Relaxed structures: WTe2

Biaxial strain was applied to a sheet of WTe2 in its plane. Positive strain is tensile. Only the atoms relaxed in the strained cells.

A sheet of WTe2, relaxed in PBE (Quantum ESPRESSO):
3
Lattice="3.559 0 0 -1.7795 3.0822 0 0 0 16.6369" pbc="T T F"
Te 0 2.055 6.501
W 1.78 1.027 8.318
Te 0 2.055 10.136

A sheet of WTe2, -1.5% biaxial strain in its plane, relaxed in PBE (Quantum ESPRESSO):
3
Lattice="3.5056 0 0 -1.7528 3.036 0 0 0 16.6369" pbc="T T F"
Te 0 2.024 6.479
W 1.753 1.012 8.318
Te 0 2.024 10.158

A sheet of WTe2, -0.75% biaxial strain in its plane, relaxed in PBE (Quantum ESPRESSO):
3
Lattice="3.5323 0 0 -1.7662 3.0591 0 0 0 16.6369" pbc="T T F"
Te 0 2.039 6.49
W 1.766 1.02 8.318
Te 0 2.039 10.147

A sheet of WTe2, +0.75% biaxial strain in its plane, relaxed in PBE (Quantum ESPRESSO):
3
Lattice="3.5857 0 0 -1.7929 3.1053 0 0 0 16.6369" pbc="T T F"
Te 0 2.07 6.511
W 1.793 1.035 8.318
Te 0 2.07 10.126

A sheet of WTe2, +1.5% biaxial strain in its plane, relaxed in PBE (Quantum ESPRESSO):
3
Lattice="3.6124 0 0 -1.8062 3.1284 0 0 0 16.6369" pbc="T T F"
Te 0 2.086 6.521
W 1.806 1.043 8.318
Te 0 2.086 10.115
